Relaxed structures: YCuO2

Biaxial strain was applied to YCuO2 in the (10-10) plane. Positive strain is tensile. The atoms and the rest of the lattice relaxed, so that the only stress is the imposed one.

YCuO2 (R-3m), -2.4% biaxial strain in the (10-10) plane, relaxed in HSE06 (VASP):
{"group": "C2/m", "cell": {"a": 6.219, "b": 3.437, "c": 5.953, "beta": 110.68}, "sites": [["Cu", "2d", 0, 0.5, 0.5], ["O", "4i", 0.1096, 0.5, 0.8224], ["Y", "2a", 0, 0, 0]]}

YCuO2 (R-3m), -2.4% biaxial strain in the (10-10) plane, relaxed in PBEsol (GPAW):
{"group": "C2/m", "cell": {"a": 6.195, "b": 3.418, "c": 5.903, "beta": 110.56}, "sites": [["Cu", "2d", 0, 0.5, 0.5], ["O", "4i", 0.1115, 0.5, 0.8241], ["Y", "2a", 0, 0, 0]]}

YCuO2 (R-3m), -2.4% biaxial strain in the (10-10) plane, relaxed in r2SCAN (VASP):
{"group": "C2/m", "cell": {"a": 6.242, "b": 3.446, "c": 5.935, "beta": 110.76}, "sites": [["Cu", "2d", 0, 0.5, 0.5], ["O", "4i", 0.1102, 0.5, 0.8224], ["Y", "2a", 0, 0, 0]]}

YCuO2 (R-3m), -1.2% biaxial strain in the (10-10) plane, relaxed in HSE06 (VASP):
{"group": "C2/m", "cell": {"a": 6.158, "b": 3.479, "c": 6.006, "beta": 110.16}, "sites": [["Cu", "2d", 0, 0.5, 0.5], ["O", "4i", 0.108, 0.5, 0.8211], ["Y", "2a", 0, 0, 0]]}

YCuO2 (R-3m), -1.2% biaxial strain in the (10-10) plane, relaxed in PBEsol (GPAW):
{"group": "C2/m", "cell": {"a": 6.13, "b": 3.46, "c": 5.961, "beta": 110.18}, "sites": [["Cu", "2d", 0, 0.5, 0.5], ["O", "4i", 0.1089, 0.5, 0.8225], ["Y", "2a", 0, 0, 0]]}

YCuO2 (R-3m), -1.2% biaxial strain in the (10-10) plane, relaxed in r2SCAN (VASP):
{"group": "C2/m", "cell": {"a": 6.177, "b": 3.488, "c": 5.989, "beta": 110.28}, "sites": [["Cu", "2d", 0, 0.5, 0.5], ["O", "4i", 0.1081, 0.5, 0.8209], ["Y", "2a", 0, 0, 0]]}

YCuO2 (R-3m), +1.2% biaxial strain in the (10-10) plane, relaxed in HSE06 (VASP):
{"group": "C2/m", "cell": {"a": 6.042, "b": 3.564, "c": 6.11, "beta": 109.06}, "sites": [["Cu", "2d", 0, 0.5, 0.5], ["O", "4i", 0.1055, 0.5, 0.8187], ["Y", "2a", 0, 0, 0]]}

YCuO2 (R-3m), +1.2% biaxial strain in the (10-10) plane, relaxed in PBEsol (GPAW):
{"group": "C2/m", "cell": {"a": 6.004, "b": 3.544, "c": 6.064, "beta": 109.07}, "sites": [["Cu", "2d", 0, 0.5, 0.5], ["O", "4i", 0.1054, 0.5, 0.8196], ["Y", "2a", 0, 0, 0]]}

YCuO2 (R-3m), +1.2% biaxial strain in the (10-10) plane, relaxed in r2SCAN (VASP):
{"group": "C2/m", "cell": {"a": 6.053, "b": 3.573, "c": 6.091, "beta": 109.14}, "sites": [["Cu", "2d", 0, 0.5, 0.5], ["O", "4i", 0.1051, 0.5, 0.8182], ["Y", "2a", 0, 0, 0]]}

YCuO2 (R-3m), +2.4% biaxial strain in the (10-10) plane, relaxed in HSE06 (VASP):
{"group": "C2/m", "cell": {"a": 5.987, "b": 3.606, "c": 6.162, "beta": 108.52}, "sites": [["Cu", "2d", 0, 0.5, 0.5], ["O", "4i", 0.1045, 0.5, 0.8177], ["Y", "2a", 0, 0, 0]]}

YCuO2 (R-3m), +2.4% biaxial strain in the (10-10) plane, relaxed in PBEsol (GPAW):
{"group": "C2/m", "cell": {"a": 5.943, "b": 3.586, "c": 6.117, "beta": 108.54}, "sites": [["Cu", "2d", 0, 0.5, 0.5], ["O", "4i", 0.1038, 0.5, 0.8184], ["Y", "2a", 0, 0, 0]]}

YCuO2 (R-3m), +2.4% biaxial strain in the (10-10) plane, relaxed in r2SCAN (VASP):
{"group": "C2/m", "cell": {"a": 5.993, "b": 3.615, "c": 6.143, "beta": 108.58}, "sites": [["Cu", "2d", 0, 0.5, 0.5], ["O", "4i", 0.1038, 0.5, 0.817], ["Y", "2a", 0, 0, 0]]}

YCuO2 (R-3m), +2.4% biaxial strain in the (10-10) plane, other dimensions held, relaxed in HSE06 (VASP):
{"group": "C2/m", "cell": {"a": 6.1, "b": 3.606, "c": 6.187, "beta": 109.19}, "sites": [["Cu", "2d", 0, 0.5, 0.5], ["O", "4i", 0.1052, 0.5, 0.8187], ["Y", "2a", 0, 0, 0]]}

YCuO2 (R-3m), +2.4% biaxial strain in the (10-10) plane, other dimensions held, relaxed in PBEsol (GPAW):
{"group": "C2/m", "cell": {"a": 6.066, "b": 3.586, "c": 6.142, "beta": 109.22}, "sites": [["Cu", "2d", 0, 0.5, 0.5], ["O", "4i", 0.105, 0.5, 0.8194], ["Y", "2a", 0, 0, 0]]}

YCuO2 (R-3m), +2.4% biaxial strain in the (10-10) plane, other dimensions held, relaxed in r2SCAN (VASP):
{"group": "C2/m", "cell": {"a": 6.115, "b": 3.615, "c": 6.169, "beta": 109.29}, "sites": [["Cu", "2d", 0, 0.5, 0.5], ["O", "4i", 0.1047, 0.5, 0.818], ["Y", "2a", 0, 0, 0]]}
